Relaxed structures: Sr2RhGa6

Films of Sr2RhGa6 with (10-10) faces were cut to different thicknesses. Each has the bulk's composition, and bare surfaces. Indices refer to the conventional cell of the ordered crystal (P-3m1). The in-plane lattice was held at the bulk's, and all atoms relaxed.

The (10-10) surface of Sr2RhGa6 (P-3m1), 5.2 Å film, relaxed in PBEsol (GPAW):
9
Lattice="5.7708 0 0 0 5.9962 0 0 0 16.5161" pbc="T T F"
Sr 1.055 0 6.49
Ga 2.034 2.998 6.844
Ga 4.026 1.435 7.253
Ga 4.026 4.562 7.253
Rh 0 2.998 8.258
Ga 1.744 1.435 9.263
Ga 1.744 4.562 9.263
Ga 3.737 2.998 9.672
Sr 4.716 0 10.026

The (10-10) surface of Sr2RhGa6 (P-3m1), 10.4 Å film, relaxed in PBEsol (GPAW):
18
Lattice="5.7708 0 0 0 5.9962 0 0 0 21.7089" pbc="T T F"
Sr 1.024 0 6.333
Ga 1.967 2.998 6.696
Ga 4 1.446 7.223
Ga 4 4.55 7.223
Rh 5.752 2.998 8.235
Ga 1.843 1.39 9.044
Ga 1.843 4.606 9.044
Ga 3.786 2.998 9.828
Sr 4.806 0 10.023
Sr 0.964 2.998 11.686
Ga 1.985 0 11.881
Ga 3.928 1.608 12.665
Ga 3.928 4.388 12.665
Rh 0.019 0 13.474
Ga 1.771 1.552 14.486
Ga 1.771 4.444 14.486
Ga 3.804 0 15.012
Sr 4.747 2.998 15.376

The (10-10) surface of Sr2RhGa6 (P-3m1), 15.6 Å film, relaxed in PBEsol (GPAW):
27
Lattice="5.7708 0 0 0 5.9962 0 0 0 26.9017" pbc="T T F"
Sr 1.05 0 6.368
Ga 1.973 2.998 6.694
Ga 4.022 1.465 7.236
Ga 4.022 4.531 7.236
Rh 0.017 2.998 8.252
Ga 1.883 1.394 9.072
Ga 1.883 4.603 9.072
Ga 3.824 2.998 9.863
Sr 4.835 0 9.975
Sr 0.943 2.998 11.643
Ga 1.912 0 11.76
Ga 3.925 1.568 12.597
Ga 3.925 4.428 12.597
Rh 0 0 13.451
Ga 1.846 1.568 14.305
Ga 1.846 4.428 14.305
Ga 3.859 0 15.141
Sr 4.828 2.998 15.258
Sr 0.936 0 16.927
Ga 1.946 2.998 17.038
Ga 3.888 1.394 17.829
Ga 3.888 4.603 17.829
Rh 5.754 2.998 18.65
Ga 1.749 1.465 19.666
Ga 1.749 4.531 19.666
Ga 3.798 2.998 20.207
Sr 4.721 0 20.534

The (10-10) surface of Sr2RhGa6 (P-3m1), 20.8 Å film, relaxed in PBEsol (GPAW):
36
Lattice="5.7708 0 0 0 5.9962 0 0 0 32.0945" pbc="T T F"
Sr 1.059 0 6.349
Ga 1.975 2.998 6.683
Ga 4.026 1.471 7.211
Ga 4.026 4.525 7.211
Rh 0.019 2.998 8.244
Ga 1.882 1.394 9.059
Ga 1.882 4.602 9.059
Ga 3.829 2.998 9.855
Sr 4.834 0 9.95
Sr 0.964 2.998 11.638
Ga 1.899 0 11.732
Ga 3.935 1.55 12.579
Ga 3.935 4.447 12.579
Rh 0.012 0 13.463
Ga 1.871 1.556 14.305
Ga 1.871 4.44 14.305
Ga 3.873 0 15.157
Sr 4.838 2.998 15.208
Sr 0.933 0 16.887
Ga 1.897 2.998 16.938
Ga 3.9 1.442 17.789
Ga 3.9 4.554 17.789
Rh 5.758 2.998 18.632
Ga 1.835 1.448 19.516
Ga 1.835 4.548 19.516
Ga 3.872 2.998 20.363
Sr 4.807 0 20.457
Sr 0.937 2.998 22.144
Ga 1.941 0 22.24
Ga 3.889 1.604 23.036
Ga 3.889 4.392 23.036
Rh 5.752 0 23.851
Ga 1.745 1.527 24.884
Ga 1.745 4.469 24.884
Ga 3.796 0 25.411
Sr 4.712 2.998 25.745
